Relaxed structures: TaNbC2

Biaxial strain was applied to TaNbC2 in the (0001) plane. Positive strain is tensile. Indices refer to the conventional cell of the ordered crystal (R-3m). On the cubic axes of the simpler crystal in which Nb and Ta aren't told apart, (0001) is of the type {111}. The atoms and the rest of the lattice relaxed, so that the only stress is the imposed one.

TaNbC2 (R-3m), -0.5% biaxial strain in the (0001) plane, relaxed in LDA (VASP):
{"group": "R-3m", "cell": {"a": 3.114, "c": 15.409}, "sites": [["C", "6c", 0, 0, 0.2509], ["Nb", "3b", 0, 0, 0.5], ["Ta", "3a", 0, 0, 0]]}

TaNbC2 (R-3m), -1% biaxial strain in the (0001) plane, relaxed in LDA (VASP):
{"group": "R-3m", "cell": {"a": 3.098, "c": 15.467}, "sites": [["C", "6c", 0, 0, 0.2509], ["Nb", "3b", 0, 0, 0.5], ["Ta", "3a", 0, 0, 0]]}

TaNbC2 (R-3m), -1.5% biaxial strain in the (0001) plane, relaxed in LDA (VASP):
{"group": "R-3m", "cell": {"a": 3.083, "c": 15.525}, "sites": [["C", "6c", 0, 0, 0.2509], ["Nb", "3b", 0, 0, 0.5], ["Ta", "3a", 0, 0, 0]]}

TaNbC2 (R-3m), -1.5% biaxial strain in the (0001) plane, other dimensions held, relaxed in LDA (VASP):
{"group": "R-3m", "cell": {"a": 3.083, "c": 15.349}, "sites": [["C", "6c", 0, 0, 0.2508], ["Nb", "3b", 0, 0, 0.5], ["Ta", "3a", 0, 0, 0]]}
